Crystal record: Ag2NbOsO6 (R-3)

This crystal was modelled from Li2NbOsO6 (R-3; itself made from LiOsO3 by substitution) by replacing Li by Ag.

Structure relaxed by PBEsol in the program VASP. Relaxed separately: the machine-learned potential MACE-MPA-0.

Computing times, on virtual CPUs of a shared server
Method | k-points | One run
PBEsol (VASP) | 7×7×7 | 4.4 min on 1 CPU
MACE-MPA-0 | n/a | under 1 s on 1 CPU
One run is the wall time to compute the 10-atom cell from scratch, at fixed geometry with those k-points, plus any analysis of its bands, orbitals and charges, which differs between methods.

The density of states is a broadened average over interpolated bands, and can be 20% or more from the value at the Fermi level itself.

data_Ag2NbOsO6
_symmetry_space_group_name_H-M 'R-3'
_symmetry_Int_Tables_number 148
_cell_length_a 5.421
_cell_length_b 5.421
_cell_length_c 13.633
_cell_angle_alpha 90
_cell_angle_beta 90
_cell_angle_gamma 120
loop_
_atom_site_label
_atom_site_fract_x
_atom_site_fract_y
_atom_site_fract_z
Ag1 0 0 0.2486
O1 0.2271 0.3285 0.0821
Nb1 0 0 0.5
Os1 0 0 0

Property | PBEsol | MACE-MPA-0
Formation energy (eV/atom) | −1.288 | −1.345
Volume per atom (Å³) | 11.57 | 12.15
Bulk modulus (GPa) | n/a | 169
Density of states at E_F (states/eV per atom) | 0.41 | n/a

It has no band gap in PBEsol, and the states at the Fermi level are mainly Os d and O p.

At 0 K, MACE-MPA-0 finds no imaginary vibration in a supercell of 80 atoms.